Relaxed structures: In2PI

Biaxial strain was applied to In2PI in the (0001) plane. Positive strain is tensile. Indices refer to the conventional cell of the ordered crystal (P3m1). The atoms and the rest of the lattice relaxed, so that the only stress is the imposed one.

In2PI (P3m1), unstable to distortion according to a learned potential, relaxed in PBE+D3(BJ) (VASP):
{"group": "P3m1", "cell": {"a": 4.091, "c": 23.737}, "sites": [["I", "1b", "1/3", "2/3", 0.5855], ["I", "1c", "2/3", "1/3", 0.0824], ["I", "1c", "2/3", "1/3", 0.8013], ["In", "1a", 0, 0, 0.4099], ["In", "1a", 0, 0, 0.7123], ["In", "1b", "1/3", "2/3", 0.165], ["In", "1b", "1/3", "2/3", 0.9247], ["In", "1c", "2/3", "1/3", 0.287], ["In", "1c", "2/3", "1/3", 0.4985], ["P", "1a", 0, 0, 0.2237], ["P", "1a", 0, 0, 0.9556], ["P", "1b", "1/3", "2/3", 0.3542]]}

In2PI (P3m1), -0.8% biaxial strain in the (0001) plane, relaxed in PBE+D3(BJ) (VASP):
{"group": "P3m1", "cell": {"a": 4.059, "c": 23.856}, "sites": [["I", "1b", "1/3", "2/3", 0.5859], ["I", "1c", "2/3", "1/3", 0.0821], ["I", "1c", "2/3", "1/3", 0.8018], ["In", "1a", 0, 0, 0.4102], ["In", "1a", 0, 0, 0.7124], ["In", "1b", "1/3", "2/3", 0.1648], ["In", "1b", "1/3", "2/3", 0.9237], ["In", "1c", "2/3", "1/3", 0.2871], ["In", "1c", "2/3", "1/3", 0.4986], ["P", "1a", 0, 0, 0.2235], ["P", "1a", 0, 0, 0.9559], ["P", "1b", "1/3", "2/3", 0.354]]}

In2PI (P3m1), +0.8% biaxial strain in the (0001) plane, relaxed in PBE+D3(BJ) (VASP):
{"group": "P3m1", "cell": {"a": 4.124, "c": 23.607}, "sites": [["I", "1b", "1/3", "2/3", 0.5853], ["I", "1c", "2/3", "1/3", 0.0825], ["I", "1c", "2/3", "1/3", 0.8009], ["In", "1a", 0, 0, 0.4095], ["In", "1a", 0, 0, 0.7122], ["In", "1b", "1/3", "2/3", 0.165], ["In", "1b", "1/3", "2/3", 0.9258], ["In", "1c", "2/3", "1/3", 0.2869], ["In", "1c", "2/3", "1/3", 0.4984], ["P", "1a", 0, 0, 0.2238], ["P", "1a", 0, 0, 0.9553], ["P", "1b", "1/3", "2/3", 0.3543]]}

In2PI (P3m1), +1.6% biaxial strain in the (0001) plane, relaxed in PBE+D3(BJ) (VASP):
{"group": "P3m1", "cell": {"a": 4.157, "c": 23.47}, "sites": [["I", "1b", "1/3", "2/3", 0.5852], ["I", "1c", "2/3", "1/3", 0.0824], ["I", "1c", "2/3", "1/3", 0.8006], ["In", "1a", 0, 0, 0.4092], ["In", "1a", 0, 0, 0.7122], ["In", "1b", "1/3", "2/3", 0.165], ["In", "1b", "1/3", "2/3", 0.9269], ["In", "1c", "2/3", "1/3", 0.2868], ["In", "1c", "2/3", "1/3", 0.4984], ["P", "1a", 0, 0, 0.2238], ["P", "1a", 0, 0, 0.9551], ["P", "1b", "1/3", "2/3", 0.3545]]}

In2PI (P3m1), +1.6% biaxial strain in the (0001) plane, other dimensions held, relaxed in PBE+D3(BJ) (VASP):
{"group": "P3m1", "cell": {"a": 4.157, "c": 23.739}, "sites": [["I", "1b", "1/3", "2/3", 0.5829], ["I", "1c", "2/3", "1/3", 0.0842], ["I", "1c", "2/3", "1/3", 0.8002], ["In", "1a", 0, 0, 0.4082], ["In", "1a", 0, 0, 0.7127], ["In", "1b", "1/3", "2/3", 0.1661], ["In", "1b", "1/3", "2/3", 0.9279], ["In", "1c", "2/3", "1/3", 0.2869], ["In", "1c", "2/3", "1/3", 0.4971], ["P", "1a", 0, 0, 0.2244], ["P", "1a", 0, 0, 0.9555], ["P", "1b", "1/3", "2/3", 0.3539]]}
